Relaxed structures from a DFT study of In on B's site in BP (F-43m); neutral

They can include metastable forms, forms that only their symmetry keeps from distorting, and reference structures, such as a clean host or a free molecule. Many lattices were held, and may come from another functional.

A supercell with the defect (31 B, 1 In and 32 P atoms), relaxed in r2SCAN:
64
Lattice="0 9.0641 0 -9.0641 0 0 0 0 9.0641" pbc="T T T"
B -6.745 2.32 0.004
B -2.319 6.745 0.004
P -3.403 1.132 1.131
P -5.636 3.428 1.125
P -1.132 3.403 1.131
P -3.428 5.636 1.125
P -7.932 5.662 1.131
P -5.661 7.932 1.131
P -7.733 1.331 1.33
P -1.331 7.733 1.33
B -6.745 0.006 2.318
B -9.058 2.32 2.318
B -4.529 2.267 2.266
B -6.797 4.535 2.266
B -2.267 4.53 2.266
B -0.006 6.745 2.318
B -4.535 6.797 2.266
B -2.319 9.059 2.318
P -5.636 1.126 3.427
P -1.132 1.132 3.401
P -7.938 3.428 3.427
P -3.398 3.398 3.397
P -1.126 5.636 3.427
P -5.666 5.666 3.397
P -7.932 7.932 3.401
P -3.428 7.938 3.427
B -4.532 0 4.531
B 0 0 4.531
B -6.797 2.267 4.533
B -2.267 2.267 4.528
B -4.532 4.532 4.531
B 0 4.532 4.531
B -6.797 6.797 4.528
B -2.267 6.797 4.533
P -3.428 1.126 5.635
P -1.126 3.428 5.635
P -7.938 5.636 5.635
P -5.636 7.938 5.635
P -7.932 1.132 5.66
P -5.666 3.398 5.665
P -3.398 5.666 5.665
P -1.132 7.932 5.66
B -2.32 0.006 6.743
B -0.005 2.32 6.743
B -9.058 6.745 6.743
B -6.744 9.059 6.743
B -4.535 2.267 6.796
B -6.797 4.53 6.796
B -2.267 4.535 6.796
B -4.529 6.797 6.796
P -1.331 1.331 7.732
P -7.733 7.733 7.732
P -5.661 1.132 7.931
P -7.932 3.403 7.931
P -3.428 3.428 7.937
P -5.636 5.636 7.937
P -1.132 5.662 7.931
P -3.403 7.932 7.931
B -4.532 0 9.063
In 0 0 9.063
B -2.319 2.32 9.057
B -4.532 4.532 9.063
B 0 4.532 9.063
B -6.744 6.745 9.057

A supercell with the defect (107 B, 1 In and 108 P atoms), relaxed in r2SCAN:
216
Lattice="0 13.5962 0 -13.5962 0 0 0 0 13.5962" pbc="T T T"
B -9.057 0 0
B -4.539 0 0
B -11.267 2.329 0.005
B -6.798 2.269 0
B 0 4.54 0
B -9.037 4.56 0.001
B -4.559 4.56 -0.001
B -11.327 6.798 0
B -6.798 6.798 0
B -2.268 6.798 0
B -9.036 9.037 -0.001
B -4.559 9.037 0.001
B 0 9.057 0
B -6.798 11.328 0
B -2.329 11.267 0.006
In -0.002 13.594 0.002
P -7.928 1.135 1.135
P -3.409 1.133 1.133
P -10.152 3.444 1.131
P -5.67 3.404 1.134
P -1.133 3.409 1.133
P -12.461 5.669 1.135
P -7.919 5.677 1.134
P -3.405 5.669 1.134
P -10.192 7.927 1.134
P -5.677 7.919 1.134
P -1.135 7.927 1.135
P -12.463 10.187 1.133
P -7.927 10.192 1.134
P -3.444 10.152 1.132
P -10.188 12.463 1.133
P -5.669 12.461 1.135
P -12.258 1.338 1.337
P -1.341 12.256 1.341
B -11.266 0.007 2.33
B -6.798 0 2.268
B -13.589 2.33 2.33
B -9.053 2.272 2.271
B -4.536 2.268 2.268
B -11.324 4.543 2.271
B -6.797 4.536 2.269
B -2.268 4.536 2.268
B -9.06 6.799 2.269
B -4.535 6.797 2.269
B 0 6.798 2.268
B -11.328 9.061 2.268
B -6.799 9.061 2.269
B -2.271 9.053 2.271
B -9.06 11.329 2.268
B -4.543 11.325 2.271
B -0.006 11.267 2.329
B -2.329 13.59 2.329
P -10.152 1.131 3.444
P -5.67 1.133 3.405
P -1.133 1.133 3.409
P -12.466 3.444 3.444
P -7.926 3.403 3.404
P -3.399 3.399 3.399
P -10.193 5.67 3.404
P -5.665 5.664 3.401
P -1.134 5.669 3.405
P -12.463 7.927 3.405
P -7.932 7.931 3.401
P -3.404 7.926 3.404
P -10.197 10.197 3.399
P -5.671 10.192 3.404
P -1.132 10.152 3.444
P -12.463 12.463 3.409
P -7.927 12.462 3.405
P -3.444 12.465 3.444
B 0 0 4.539
B -11.324 2.272 4.543
B -6.797 2.269 4.535
B -2.268 2.268 4.536
B -9.062 4.534 4.534
B -4.532 4.533 4.532
B -11.327 6.799 4.535
B -6.798 6.798 4.533
B -2.269 6.797 4.535
B -9.064 9.064 4.532
B -4.534 9.063 4.534
B -11.328 11.329 4.536
B -6.799 11.328 4.535
B -2.271 11.325 4.543
B -9.036 0.001 4.559
B -4.559 -0.001 4.559
B 0.001 4.56 4.559
B -0.001 9.037 4.559
P -12.461 1.135 5.669
P -7.919 1.134 5.677
P -3.405 1.133 5.67
P -10.193 3.403 5.671
P -5.665 3.401 5.665
P -1.134 3.404 5.67
P -12.462 5.677 5.677
P -7.93 5.666 5.666
P -3.401 5.664 5.665
P -10.195 7.931 5.665
P -5.666 7.93 5.666
P -1.134 7.919 5.677
P -12.463 10.192 5.67
P -7.932 10.195 5.665
P -3.404 10.192 5.671
P -10.192 12.462 5.67
P -5.677 12.462 5.677
P -1.135 12.461 5.669
B -11.327 0 6.798
B -6.798 0 6.798
B -2.268 0 6.798
B -9.06 2.269 6.799
B -4.535 2.269 6.797
B 0 2.269 6.798
B -11.327 4.536 6.799
B -6.798 4.533 6.798
B -2.269 4.536 6.797
B -9.063 6.798 6.798
B -4.533 6.798 6.798
B 0 6.798 6.798
B -11.327 9.061 6.797
B -6.798 9.063 6.798
B -2.269 9.061 6.799
B -9.06 11.328 6.797
B -4.535 11.328 6.799
B 0 11.328 6.798
P -10.192 1.133 7.927
P -5.677 1.134 7.919
P -1.135 1.135 7.928
P -12.463 3.404 7.927
P -7.932 3.401 7.932
P -3.404 3.403 7.926
P -10.195 5.664 7.932
P -5.666 5.666 7.93
P -1.134 5.677 7.919
P -12.462 7.919 7.919
P -7.93 7.93 7.93
P -3.401 7.931 7.932
P -10.193 10.192 7.926
P -5.665 10.195 7.932
P -1.134 10.192 7.927
P -12.461 12.461 7.928
P -7.919 12.462 7.919
P -3.405 12.462 7.927
B -9.037 -0.001 9.037
B -4.559 0.001 9.036
B -0.001 4.56 9.037
B 0.001 9.037 9.036
B 0 0 9.057
B -11.328 2.268 9.06
B -6.799 2.269 9.06
B -2.271 2.272 9.053
B -9.064 4.533 9.064
B -4.534 4.534 9.062
B -11.327 6.797 9.06
B -6.798 6.798 9.063
B -2.269 6.799 9.06
B -9.062 9.063 9.062
B -4.532 9.064 9.064
B -11.324 11.325 9.053
B -6.797 11.328 9.06
B -2.268 11.329 9.06
P -12.463 1.133 10.187
P -7.927 1.133 10.192
P -3.444 1.131 10.152
P -10.197 3.399 10.197
P -5.671 3.403 10.193
P -1.131 3.444 10.152
P -12.463 5.669 10.192
P -7.932 5.664 10.195
P -3.404 5.67 10.193
P -10.193 7.926 10.193
P -5.665 7.931 10.195
P -1.134 7.927 10.192
P -12.466 10.152 10.152
P -7.926 10.192 10.193
P -3.399 10.197 10.197
P -10.152 12.465 10.152
P -5.67 12.462 10.192
P -1.133 12.463 10.188
B -6.798 0 11.327
B -2.33 0.007 11.266
B -9.06 2.268 11.328
B -4.543 2.272 11.324
B -0.005 2.329 11.267
B -11.328 4.536 11.328
B -6.799 4.536 11.327
B -2.271 4.543 11.324
B -9.06 6.797 11.327
B -4.535 6.799 11.327
B 0 6.798 11.327
B -11.324 9.053 11.324
B -6.797 9.061 11.327
B -2.268 9.061 11.328
B -13.589 11.267 11.266
B -9.053 11.325 11.324
B -4.536 11.329 11.328
B -11.267 13.591 11.267
P -1.337 1.338 12.258
P -12.258 12.259 12.258
P -10.187 1.133 12.463
P -5.669 1.135 12.461
P -12.463 3.409 12.463
P -7.927 3.404 12.463
P -3.444 3.444 12.466
P -10.192 5.669 12.463
P -5.677 5.677 12.462
P -1.135 5.669 12.461
P -12.461 7.927 12.461
P -7.919 7.919 12.462
P -3.405 7.927 12.463
P -10.152 10.152 12.466
P -5.67 10.192 12.463
P -1.133 10.187 12.463
P -7.928 12.461 12.461
P -3.409 12.463 12.463
B -2.33 2.33 13.589
B -11.266 11.267 13.589

A supercell with the defect (31 B, 1 In and 32 P atoms), relaxed in HSE06 with r2SCAN's correction to the forces for the k-mesh:
64
Lattice="0 9.0329 0 -9.0329 0 0 0 0 9.0329" pbc="T T T"
B -6.719 2.314 0.003
B -2.311 6.722 0.002
P -3.392 1.127 1.13
P -5.618 3.415 1.124
P -1.13 3.389 1.13
P -7.906 5.641 1.13
P -3.418 5.615 1.124
P -5.643 7.903 1.13
P -7.705 1.328 1.331
P -1.331 7.702 1.331
B -6.719 0.005 2.311
B -9.028 2.314 2.311
B -4.513 2.26 2.257
B -6.773 4.52 2.257
B -2.257 4.516 2.257
B -0.002 6.722 2.311
B -4.517 6.776 2.257
B -2.311 9.031 2.311
P -5.618 1.121 3.418
P -1.13 1.127 3.392
P -7.912 3.415 3.418
P -3.387 3.385 3.387
P -5.648 5.645 3.387
P -1.124 5.615 3.418
P -7.906 7.903 3.392
P -3.418 7.909 3.418
B -9.032 0.001 4.515
B -4.515 0.002 4.515
B -6.773 2.26 4.517
B -2.257 2.26 4.513
B -9.031 4.518 4.515
B -4.515 4.518 4.515
B -6.773 6.775 4.513
B -2.257 6.776 4.517
P -7.906 1.127 5.643
P -3.418 1.121 5.618
P -5.648 3.385 5.648
P -1.124 3.415 5.618
P -7.912 5.615 5.618
P -3.387 5.646 5.648
P -5.618 7.909 5.618
P -1.13 7.903 5.643
B -2.311 0.005 6.719
B -0.002 2.314 6.719
B -9.028 6.722 6.719
B -6.719 9.03 6.719
B -4.517 2.26 6.773
B -6.773 4.516 6.773
B -2.257 4.52 6.773
B -4.513 6.775 6.773
P -1.331 1.328 7.705
P -7.705 7.702 7.705
P -5.643 1.127 7.906
P -7.906 3.389 7.906
P -3.418 3.415 7.912
P -5.618 5.615 7.912
P -1.13 5.641 7.906
P -3.392 7.903 7.906
In -9.031 0.002 9.031
B -4.515 0.001 9.032
B -2.311 2.314 9.028
B -9.032 4.518 9.032
B -4.515 4.518 9.031
B -6.719 6.722 9.028

A supercell with the defect (31 B, 1 In and 32 P atoms), relaxed in PBEsol with r2SCAN's correction to the forces for the k-mesh:
64
Lattice="0 9.0421 0 -9.0421 0 0 0 0 9.0421" pbc="T T T"
B -6.727 2.316 0
B -2.312 6.73 0.001
P -3.395 1.128 1.131
P -5.624 3.419 1.125
P -1.131 3.393 1.131
P -7.914 5.647 1.131
P -3.421 5.621 1.126
P -5.65 7.911 1.131
P -7.71 1.332 1.333
P -1.335 7.707 1.335
B -6.727 0.004 2.313
B -9.039 2.315 2.313
B -4.518 2.262 2.26
B -6.78 4.524 2.26
B -2.26 4.521 2.26
B -0.001 6.73 2.312
B -4.521 6.782 2.26
B -2.312 9.041 2.312
P -5.624 1.122 3.421
P -1.131 1.128 3.395
P -7.92 3.418 3.421
P -3.391 3.388 3.391
P -1.126 5.621 3.421
P -5.654 5.651 3.391
P -7.914 7.911 3.395
P -3.421 7.917 3.421
B -9.041 0.001 4.52
B -4.519 0.001 4.519
B -6.78 2.262 4.521
B -2.26 2.262 4.518
B -9.041 4.523 4.519
B -4.52 4.522 4.52
B -6.78 6.783 4.518
B -2.26 6.782 4.521
P -7.914 1.128 5.649
P -3.421 1.122 5.624
P -1.125 3.419 5.624
P -7.92 5.621 5.624
P -5.624 7.917 5.624
P -1.131 7.911 5.65
P -5.654 3.388 5.654
P -3.391 5.651 5.654
B -6.726 0 6.727
B -2.313 0.004 6.727
B 0 2.316 6.727
B -9.039 6.729 6.727
B -4.521 2.262 6.78
B -6.78 4.521 6.78
B -2.26 4.524 6.78
B -4.518 6.783 6.78
P -1.333 1.332 7.71
P -7.71 7.709 7.71
P -5.649 1.128 7.914
P -7.914 3.393 7.914
P -3.421 3.418 7.92
P -5.624 5.621 7.92
P -1.131 5.647 7.914
P -3.395 7.911 7.914
B -4.52 0.001 9.041
In 0.001 0.001 9.041
B -2.313 2.315 9.039
B -9.041 4.522 9.041
B -4.519 4.523 9.041
B -6.727 6.729 9.039
